Relaxed structures: CaMn4O8

Biaxial strain was applied to CaMn4O8 in the (0001) plane. Positive strain is tensile. Indices refer to the conventional cell of the ordered crystal (R-3m). The atoms and the rest of the lattice relaxed, so that the only stress is the imposed one.

CaMn4O8 (R-3m), -1% biaxial strain in the (0001) plane, spin-polarized, relaxed in PBEsol (Quantum ESPRESSO):
{"group": "R-3m", "cell": {"a": 5.554, "c": 16.773}, "sites": [["Ca", "3b", 0, 0, 0.5], ["Mn", "3a", 0, 0, 0], ["Mn", "9e", 0, 0.5, 0], ["O", "6c", 0, 0, 0.2736], ["O", "18h", 0.0024, 0.5012, 0.2708]]}

CaMn4O8 (R-3m), -0.5% biaxial strain in the (0001) plane, spin-polarized, relaxed in PBEsol (Quantum ESPRESSO):
{"group": "R-3m", "cell": {"a": 5.582, "c": 16.709}, "sites": [["Ca", "3b", 0, 0, 0.5], ["Mn", "3a", 0, 0, 0], ["Mn", "9e", 0, 0.5, 0], ["O", "6c", 0, 0, 0.2739], ["O", "18h", 0.0025, 0.5013, 0.2709]]}

CaMn4O8 (R-3m), +0.5% biaxial strain in the (0001) plane, spin-polarized, relaxed in PBEsol (Quantum ESPRESSO):
{"group": "R-3m", "cell": {"a": 5.638, "c": 16.591}, "sites": [["Ca", "3b", 0, 0, 0.5], ["Mn", "3a", 0, 0, 0], ["Mn", "9e", 0, 0.5, 0], ["O", "6c", 0, 0, 0.2744], ["O", "18h", 0.0028, 0.5014, 0.2712]]}

CaMn4O8 (R-3m), +1% biaxial strain in the (0001) plane, spin-polarized, relaxed in PBEsol (Quantum ESPRESSO):
{"group": "R-3m", "cell": {"a": 5.666, "c": 16.534}, "sites": [["Ca", "3b", 0, 0, 0.5], ["Mn", "3a", 0, 0, 0], ["Mn", "9e", 0, 0.5, 0], ["O", "6c", 0, 0, 0.2746], ["O", "18h", 0.003, 0.5015, 0.2714]]}

CaMn4O8 (R-3m), +1% biaxial strain in the (0001) plane, other dimensions held, spin-polarized, relaxed in PBEsol (Quantum ESPRESSO):
{"group": "R-3m", "cell": {"a": 5.666, "c": 16.649}, "sites": [["Ca", "3b", 0, 0, 0.5], ["Mn", "3a", 0, 0, 0], ["Mn", "9e", 0, 0.5, 0], ["O", "6c", 0, 0, 0.275], ["O", "18h", 0.0033, 0.5016, 0.2717]]}
